Ti6CrMnIr4 (Amm2)

Ti6CrMnIr4 was modelled from Ti6CrCo5 (Cmmm) by replacing Co by Mn, then replacing 80% of the Mn by Ir in an ordered pattern.

How was it computed?
Structure relaxed by r2SCAN in a DFT program. Relaxed separately: the hybrid HSE06 and PBEsol.

Computing times, on virtual CPUs of a shared AMD EPYC server
Method | k-points | One run
r2SCAN | 9×9×6 | 4.4 min on 1 CPU
PBEsol | 9×9×6 | 2.5 min on 1 CPU
r2SCAN (second run) | 9×9×6 | 2.2 min on 1 CPU
HSEsol | 9×9×6 | 2 min on 16 CPUs
HSE06 | 9×9×6 | 2 min on 16 CPUs
One run is the wall time to compute the 12-atom cell from scratch, at fixed geometry with those k-points, plus any analysis of its bands, orbitals and charges, which differs between methods.

The properties listed below are for a state with no moment on Cr or Mn. The formation energy's elemental references include antiferromagnetic fcc Mn. HSE06 tends to make a metal's bands too wide and its moments too large, so a GGA is often nearer to measurement. The density of states is a broadened average over interpolated bands, and can be 20% or more from the value at the Fermi level itself.

Where are the atoms?
The crystal is orthorhombic (Amm2). Its primitive cell in POSCAR format:
Ti6CrMnIr4
1.0
2.153 -6.4743 0
2.153 6.4743 0
0 0 6.156
Ti Cr Ir Mn
6 1 4 1
Direct
0.0027 0.9973 0.2449
0.0027 0.9973 0.7551
0.6635 0.3365 0.254
0.3338 0.6662 0.7508
0.3338 0.6662 0.2492
0.6635 0.3365 0.746
0.4997 0.5003 0
0.5 0.5 0.5
0.8333 0.1667 0
0.1674 0.8326 0
0.8325 0.1675 0.5
0.1672 0.8328 0.5

What does the calculation predict?
Property | r2SCAN | HSE06 | PBEsol
Formation energy (eV/atom) | −0.769 | −0.722 | −0.737
Volume per atom (Å³) | 14.30 | 14.17 | 14.02
Density of states within 0.4 eV of E_F (states/eV per atom) | 0.44 | 0.27 | 0.54

It has no band gap in r2SCAN, and the states at the Fermi level are mainly Ti d and Ir d. It has none in HSEsol or HSE06 either.

What is known of its stability?
At 0 K, the machine-learned potential PET-OMat-S finds no imaginary vibration at the zone centre. Its r2SCAN energy of mixing from Ti6CrMn5 and Ti6CrIr5 in the Cmmm structure is −83 meV/atom.